Relaxed structures: Ba5Zn4Ga

Films of Ba5Zn4Ga were cut with (110) or (101) faces. Each has the bulk's composition, and bare surfaces. Indices refer to the conventional cell of the ordered crystal (P4/mmm). On the cubic axes of the simpler crystal in which Zn and Ga aren't told apart, (110) is of the type {110} and (101) is of the type {510}. The in-plane lattice was held at the bulk's, and all atoms relaxed.

Ba5Zn4Ga (P4/mmm), relaxed in PBEsol:
{"group": "P4/mmm", "cell": {"a": 3.989, "c": 19.965}, "sites": [["Ba", "1a", 0, 0, 0], ["Ba", "2g", 0, 0, 0.2002], ["Ba", "2g", 0, 0, 0.4006], ["Ga", "1d", 0.5, 0.5, 0.5], ["Zn", "2h", 0.5, 0.5, 0.0988], ["Zn", "2h", 0.5, 0.5, 0.3001]]}

The (110) surface of Ba5Zn4Ga (P4/mmm), 11.3 Å film, relaxed in r2SCAN:
40
Lattice="20.4256 0 0 0 5.7638 0 0 0 21.4615" pbc="T T F"
Ba 0 2.882 6.349
Ba 8.188 2.882 6.317
Ba 12.237 2.882 6.317
Ba 4.092 2.882 6.36
Ba 16.333 2.882 6.36
Zn 2.02 0 6.73
Zn 18.406 0 6.73
Zn 6.167 0 6.773
Ga 10.213 0 6.756
Zn 14.258 0 6.773
Zn 2.032 2.882 9.048
Zn 6.112 2.882 9.015
Ga 10.213 2.882 8.975
Zn 14.314 2.882 9.015
Zn 18.393 2.882 9.048
Ba 0 0 9.386
Ba 4.091 0 9.366
Ba 8.176 0 9.449
Ba 12.25 0 9.449
Ba 16.335 0 9.366
Ba 8.176 2.882 12.012
Ba 12.25 2.882 12.012
Ba 0 2.882 12.076
Ba 4.091 2.882 12.095
Ba 16.335 2.882 12.095
Zn 2.032 0 12.413
Zn 6.112 0 12.447
Zn 14.314 0 12.447
Zn 18.393 0 12.413
Ga 10.213 0 12.487
Zn 2.02 2.882 14.732
Zn 6.167 2.882 14.689
Ga 10.213 2.882 14.706
Zn 14.258 2.882 14.689
Zn 18.406 2.882 14.732
Ba 0 0 15.112
Ba 4.092 0 15.102
Ba 8.188 0 15.145
Ba 12.237 0 15.145
Ba 16.333 0 15.102

The (110) surface of Ba5Zn4Ga (P4/mmm), 11.3 Å film, relaxed in PBEsol:
40
Lattice="19.9647 0 0 0 5.6412 0 0 0 21.4615" pbc="T T F"
Ba 0 2.821 6.419
Ba 4.01 2.821 6.434
Ba 8.009 2.821 6.367
Ba 11.955 2.821 6.367
Ba 15.955 2.821 6.434
Zn 1.976 0 6.829
Ga 9.982 0 6.849
Zn 17.989 0 6.829
Zn 6.053 0 6.866
Zn 13.912 0 6.866
Zn 6.006 2.821 9.045
Ga 9.982 2.821 9.005
Zn 13.959 2.821 9.045
Zn 1.989 2.821 9.088
Zn 17.975 2.821 9.088
Ba 0 0 9.439
Ba 4.004 0 9.416
Ba 15.96 0 9.416
Ba 7.997 0 9.505
Ba 11.968 0 9.505
Ba 0 2.821 12.022
Ba 4.004 2.821 12.046
Ba 7.997 2.821 11.956
Ba 11.968 2.821 11.956
Ba 15.96 2.821 12.046
Zn 1.989 0 12.374
Zn 6.006 0 12.417
Zn 13.959 0 12.417
Zn 17.975 0 12.374
Ga 9.982 0 12.457
Zn 1.976 2.821 14.632
Zn 6.053 2.821 14.596
Ga 9.982 2.821 14.613
Zn 13.912 2.821 14.596
Zn 17.989 2.821 14.632
Ba 0 0 15.042
Ba 4.01 0 15.028
Ba 15.955 0 15.028
Ba 8.009 0 15.094
Ba 11.955 0 15.094

The (101) surface of Ba5Zn4Ga (P4/mmm), 11.7 Å film, relaxed in r2SCAN:
30
Lattice="20.8282 0 0 0 4.0757 0 0 0 23.9619" pbc="T T F"
Ba 11.682 0 6.569
Zn 2.254 2.038 6.644
Zn 4.865 2.038 7.16
Ba 15.912 0 7.288
Ba 20.164 0 7.856
Ga 9.838 2.038 8.39
Zn 13.459 2.038 8.641
Ba 3.098 0 9.078
Ba 7.252 0 9.326
Zn 17.787 2.038 9.394
Zn 0.652 2.038 10.371
Ba 11.329 0 10.613
Ba 15.268 0 11.051
Zn 4.819 2.038 11.117
Ba 19.229 0 11.981
Ga 8.815 2.038 11.981
Zn 12.811 2.038 12.844
Ba 2.362 0 12.911
Ba 6.302 0 13.349
Zn 16.979 2.038 13.591
Ba 10.379 0 14.636
Zn 20.672 2.038 14.568
Ba 14.533 0 14.884
Zn 4.172 2.038 15.321
Ga 7.793 2.038 15.572
Ba 18.295 0 16.106
Ba 1.718 0 16.674
Zn 12.766 2.038 16.802
Zn 15.377 2.038 17.318
Ba 5.948 0 17.393

The (101) surface of Ba5Zn4Ga (P4/mmm), 11.7 Å film, relaxed in PBEsol:
30
Lattice="20.3593 0 0 0 3.9889 0 0 0 23.9619" pbc="T T F"
Ba 11.453 0 6.626
Zn 2.206 1.994 6.771
Zn 4.84 1.994 7.332
Ba 15.586 0 7.355
Ba 19.727 0 7.932
Ga 9.587 1.994 8.412
Zn 13.174 1.994 8.698
Ba 3.041 0 9.156
Ba 7.073 0 9.437
Zn 17.392 1.994 9.469
Zn 0.647 1.994 10.42
Ba 11.062 0 10.586
Ba 14.924 0 11.041
Zn 4.721 1.994 11.178
Ba 18.796 0 11.981
Ga 8.617 1.994 11.981
Zn 12.513 1.994 12.784
Ba 2.31 0 12.921
Ba 6.172 0 13.376
Zn 16.587 1.994 13.542
Ba 10.16 0 14.524
Zn 20.201 1.994 14.493
Ba 14.192 0 14.806
Zn 4.06 1.994 15.264
Ga 7.647 1.994 15.55
Ba 17.866 0 16.03
Ba 1.648 0 16.607
Zn 12.393 1.994 16.629
Zn 15.028 1.994 17.191
Ba 5.781 0 17.336
